Relaxed structures: Ba3CaRu2O9

One point defect at a time was put into Ba3CaRu2O9: O vacancy (next to 2 Ru); Ca-on-Ba antisite (site 1 of 2); Ca interstitial. The perfect cell has 30 atoms. Its lattice was held, and the atoms relaxed.

Ba3CaRu2O9 (P63/mmc), spin-polarized, not the ground state, relaxed in r2SCAN+D3(BJ)-ATM (doubtful: a missing or small moment may come from starting with too little spin, or none):
{"group": "P6_3/mmc", "cell": {"a": 5.896, "c": 14.277}, "sites": [["Ba", "2b", 0, 0, 0.25], ["Ba", "4f", "1/3", "2/3", 0.0929], ["Ca", "2a", 0, 0, 0], ["O", "6h", 0.0155, 0.5078, 0.75], ["O", "12k", 0.1795, 0.3589, 0.5911], ["Ru", "4f", "1/3", "2/3", 0.6647]]}

A neutral O vacancy (next to 2 Ru) in Ba3CaRu2O9 (P63/mmc), 30-atom cell, spin-polarized, not the ground state, relaxed in PBEsol (doubtful):
{"group": "Amm2", "cell": {"a": 14.269, "b": 5.855, "c": 10.142}, "sites": [["Ba", "2a", 0, 0, 0.0009], ["Ba", "2b", 0.5, 0, 0.001], ["Ba", "4c", 0.1614, 0, 0.3281], ["Ba", "4c", 0.3489, 0, 0.6682], ["Ca", "4c", 0.2482, 0, 0.0007], ["O", "2b", 0.5, 0, 0.4925], ["O", "4c", 0.16, 0, 0.8211], ["O", "4c", 0.3345, 0, 0.1826], ["O", "4d", 0, 0.2403, 0.7663], ["O", "4e", 0.5, 0.2372, 0.2525], ["O", "8f", 0.1456, 0.2258, 0.573], ["O", "8f", 0.3404, 0.2332, 0.4139], ["Ru", "4c", 0.083, 0, 0.6711], ["Ru", "4c", 0.4138, 0, 0.3349]]}

A neutral O vacancy (next to 2 Ru) in Ba3CaRu2O9 (P63/mmc), 30-atom cell, spin-polarized, not the ground state, relaxed in r2SCAN+D3(BJ)-ATM:
{"group": "Amm2", "cell": {"a": 14.277, "b": 5.896, "c": 10.213}, "sites": [["Ba", "2a", 0, 0, 0.9961], ["Ba", "2b", 0.5, 0, 0.0028], ["Ba", "4c", 0.1565, 0, 0.3296], ["Ba", "4c", 0.3425, 0, 0.6718], ["Ca", "4c", 0.2558, 0, 0.9997], ["O", "2a", 0, 0, 0.5141], ["O", "4c", 0.1692, 0, 0.8159], ["O", "4c", 0.3307, 0, 0.1889], ["O", "4d", 0, 0.2244, 0.7411], ["O", "4e", 0.5, 0.2344, 0.2343], ["O", "8f", 0.161, 0.2347, 0.5815], ["O", "8f", 0.3548, 0.2274, 0.4285], ["Ru", "4c", 0.0947, 0, 0.6627], ["Ru", "4c", 0.4184, 0, 0.333]]}

A neutral Ca-on-Ba antisite (site 1 of 2) in Ba3CaRu2O9 (P63/mmc), 30-atom cell, spin-polarized, not the ground state, relaxed in r2SCAN (doubtful: a missing or small moment may come from starting with too little spin, or none):
30
Lattice="5.9128 0 0 -2.9564 5.1206 0 0 0 14.3083" pbc="T T T"
Ca 2.933 5.119 0.061
O 4.17 1.023 1.155
O 1.525 1.181 1.242
Ba -0.014 3.459 1.414
O 3.09 3.575 1.758
Ru 2.94 1.773 2.375
O 2.694 0.09 3.588
Ca 0.281 0.218 3.588
O 4.522 2.051 3.588
O 1.464 2.396 3.588
Ru 2.94 1.773 4.802
O 3.09 3.575 5.419
Ba -0.014 3.459 5.763
O 1.525 1.181 5.935
O 4.17 1.023 6.022
Ca 2.933 5.119 7.115
O 1.37 4.067 8.419
O -1.359 4.15 8.414
Ba 2.932 1.634 8.54
O -0.065 1.735 8.55
Ru -0.019 3.353 9.512
O -1.459 2.636 10.743
O 1.376 2.557 10.743
O 0.024 4.994 10.743
Ba 2.935 5.044 10.743
Ru -0.019 3.353 11.974
Ba 2.932 1.634 12.945
O -0.065 1.735 12.935
O 1.37 4.067 13.067
O -1.359 4.15 13.071

A neutral Ca-on-Ba antisite (site 1 of 2) in Ba3CaRu2O9 (P63/mmc), 30-atom cell, spin-polarized, not the ground state, relaxed in PBEsol (doubtful: a missing or small moment may come from starting with too little spin, or none):
30
Lattice="5.8554 0 0 -2.9277 5.071 0 0 0 14.2689" pbc="T T T"
Ca 2.904 5.065 0.061
O 4.13 1.021 1.139
O 1.499 1.195 1.226
Ba -0.017 3.429 1.426
O 3.075 3.566 1.769
Ru 2.91 1.765 2.367
O 2.664 0.088 3.579
Ca 0.274 0.219 3.579
O 4.488 2.03 3.579
O 1.441 2.39 3.579
Ru 2.91 1.765 4.79
O 3.075 3.566 5.388
Ba -0.017 3.429 5.731
O 1.499 1.195 5.931
O 4.13 1.021 6.018
Ca 2.904 5.065 7.096
O 1.37 4.005 8.386
O -1.344 4.11 8.38
Ba 2.903 1.609 8.529
O -0.078 1.69 8.541
Ru -0.018 3.313 9.484
O 1.37 2.516 10.713
O -1.462 2.617 10.713
O 0.037 4.951 10.713
Ba 2.907 4.984 10.713
Ru -0.018 3.313 11.942
Ba 2.903 1.609 12.897
O -0.078 1.69 12.885
O 1.37 4.005 13.04
O -1.344 4.11 13.046

A neutral Ca-on-Ba antisite (site 1 of 2) in Ba3CaRu2O9 (P63/mmc), 30-atom cell, spin-polarized, not the ground state, relaxed in r2SCAN+D3(BJ)-ATM (doubtful: a missing or small moment may come from starting with too little spin, or none):
30
Lattice="5.8963 0 0 -2.9481 5.1063 0 0 0 14.2773" pbc="T T T"
Ca 2.925 5.102 0.062
O 4.164 1.021 1.152
O 1.522 1.177 1.234
Ba -0.013 3.452 1.408
O 3.079 3.57 1.756
Ru 2.932 1.769 2.37
O 2.69 0.086 3.581
Ca 0.271 0.217 3.581
O 4.513 2.05 3.581
O 1.455 2.39 3.581
Ru 2.932 1.769 4.792
O 3.079 3.57 5.406
Ba -0.013 3.452 5.753
O 1.522 1.177 5.927
O 4.164 1.021 6.01
Ca 2.925 5.102 7.099
O -1.357 4.137 8.393
O 1.367 4.056 8.398
Ba 2.923 1.629 8.519
O -0.063 1.727 8.53
Ru -0.02 3.343 9.49
O 1.376 2.548 10.719
O -1.459 2.624 10.719
O 0.022 4.984 10.719
Ba 2.927 5.03 10.719
Ru -0.02 3.343 11.948
Ba 2.923 1.629 12.919
O -0.063 1.727 12.908
O -1.357 4.137 13.046
O 1.367 4.056 13.041

A neutral Ca interstitial in Ba3CaRu2O9 (P63/mmc), 30-atom cell, spin-polarized, not the ground state, relaxed in r2SCAN:
31
Lattice="5.9128 0 0 -2.9564 5.1206 0 0 0 14.3083" pbc="T T T"
O 1.741 0.925 1.196
O 4.432 0.965 1.244
O 3.121 3.315 1.196
Ba 0.068 3.485 1.213
Ru 3.032 1.774 2.253
O 1.548 2.63 3.277
Ba -0.067 0.149 3.384
O 2.998 0.217 3.561
O 4.363 2.581 3.561
Ru 2.748 1.938 4.643
Ba -0.477 3.799 5.546
O 1.084 1.235 5.561
O 2.524 3.73 5.561
O 3.71 1.382 6.23
Ca 5.607 0.287 6.989
Ca 1.808 2.48 7.203
O -1.169 4.199 8.44
O 0.164 1.774 8.538
O 1.598 4.257 8.538
Ba 3.462 1.525 9.16
Ru 0.134 3.447 9.599
O 1.565 2.62 10.787
Ba -2.666 5.063 10.782
O -1.252 2.637 10.913
O 0.142 5.052 10.913
Ru 0.205 3.406 12.045
O 0.222 1.822 13.048
O 1.585 4.182 13.048
Ba 3.118 1.724 13.096
O -1.145 4.185 13.123
Ca 0.145 0.026 14.283

A neutral Ca interstitial in Ba3CaRu2O9 (P63/mmc), 30-atom cell, spin-polarized, not the ground state, relaxed in PBEsol:
31
Lattice="5.8554 0 0 -2.9277 5.071 0 0 0 14.2689" pbc="T T T"
O 1.749 0.894 1.165
O 3.123 3.273 1.165
Ba 0.078 3.445 1.186
O 4.418 0.939 1.255
Ru 3.013 1.75 2.246
O 1.518 2.613 3.234
Ba -0.062 0.145 3.355
O 2.96 0.224 3.586
O 4.308 2.559 3.586
Ru 2.7 1.931 4.631
O 1.05 1.239 5.532
O 2.474 3.706 5.532
Ba -0.498 3.777 5.549
O 3.658 1.378 6.252
Ca 5.524 0.301 6.962
Ca 1.795 2.453 7.177
O -1.18 4.171 8.435
O 0.164 1.759 8.523
O 1.58 4.213 8.523
Ba 3.412 1.52 9.138
Ru 0.145 3.406 9.576
O 1.579 2.578 10.764
Ba -2.633 5.01 10.763
O -1.231 2.596 10.869
O 0.158 5.002 10.869
Ru 0.213 3.367 12.007
O 0.216 1.798 13.02
O 1.573 4.148 13.02
Ba 3.097 1.702 13.069
O -1.14 4.148 13.067
Ca 0.155 0.02 14.244

A neutral Ca interstitial in Ba3CaRu2O9 (P63/mmc), 30-atom cell, spin-polarized, not the ground state, relaxed in r2SCAN+D3(BJ)-ATM:
31
Lattice="5.8963 0 0 -2.9481 5.1063 0 0 0 14.2773" pbc="T T T"
O 1.733 0.923 1.194
O 4.419 0.963 1.237
O 3.11 3.309 1.194
Ba 0.069 3.474 1.215
Ru 3.024 1.768 2.249
O 1.544 2.623 3.275
Ba -0.063 0.146 3.377
O 2.994 0.208 3.551
O 4.36 2.574 3.551
Ru 2.748 1.927 4.635
O 1.088 1.224 5.549
O 2.527 3.717 5.549
Ba -0.469 3.785 5.539
O 3.71 1.372 6.219
Ca 5.607 0.277 6.981
Ca 1.803 2.473 7.185
O -1.178 4.194 8.416
O 0.159 1.773 8.518
O 1.587 4.247 8.518
Ba 3.448 1.523 9.134
Ru 0.126 3.441 9.577
O 1.558 2.615 10.76
Ba -2.666 5.053 10.761
O -1.258 2.63 10.89
O 0.136 5.046 10.89
Ru 0.201 3.398 12.018
O 0.22 1.816 13.018
O 1.581 4.172 13.018
Ba 3.107 1.72 13.067
O -1.145 4.175 13.098
Ca 0.143 0.027 14.252
